Tetragonal Ni2Zn2PAs from first principles

Ni2Zn2PAs was derived from Ni2Zn2SbAs (P4mm; itself made from Cu2Sb by substitution) by replacing Sb by P.

The geometry is from PBEsol (VASP, 450 eV cutoff) under symmetry constraints. Values from the machine-learned potential SevenNet-l3i5 and PBE (our DFT code) follow a separate relaxation.

Computing times, on virtual CPUs of a shared Intel Xeon (Granite Rapids) server
Method | k-points | One run
PBEsol (VASP) | 10×10×5 | not given
PBE (our DFT code) | 10×10×5 | 28 s on 1 CPU
r2SCAN (our DFT code) | 10×10×5 | 2.4 min on 1 CPU
SevenNet-l3i5 | n/a | under 1 s on 1 CPU
One run is the wall time to compute the 6-atom cell from scratch, at fixed geometry with those k-points, plus any analysis of its bands, orbitals and charges, which differs between methods.

The density of states is a broadened average over interpolated bands, and can be 20% or more from the value at the Fermi level itself. The properties listed below are for a state with no moment on Ni. The formation energy's elemental references include orthorhombic P.

The crystal is tetragonal (P4mm). Its primitive cell in POSCAR format:
Ni2Zn2PAs
1.0
0 -3.4304 0
0 0 -3.4304
6.6741 0 0
Ni Zn As P
2 2 1 1
Direct
0.5 0.5 0.2874
0 0 0.7167
0 0.5 0.9972
0.5 0 0.9972
0 0 0.3689
0.5 0.5 0.6326

Property | Method and value
Formation energy (eV/atom) | PBEsol gives −0.136, SevenNet-l3i5 gives −0.113, PBE gives −0.088
Volume per atom (Å³) | PBEsol gives 13.09, SevenNet-l3i5 gives 13.62, PBE gives 13.73
Density of states at E_F (states/eV per atom) | PBEsol gives 0.43, PBE gives 0.45
Highest phonon at Γ (cm⁻¹) | SevenNet-l3i5 gives 280

It has no band gap in PBEsol.

At 0 K, PBEsol in our DFT code finds no imaginary vibration at the zone centre, though SevenNet-l3i5 finds it unstable, with imaginary vibration at the zone centre (down to 118i cm⁻¹).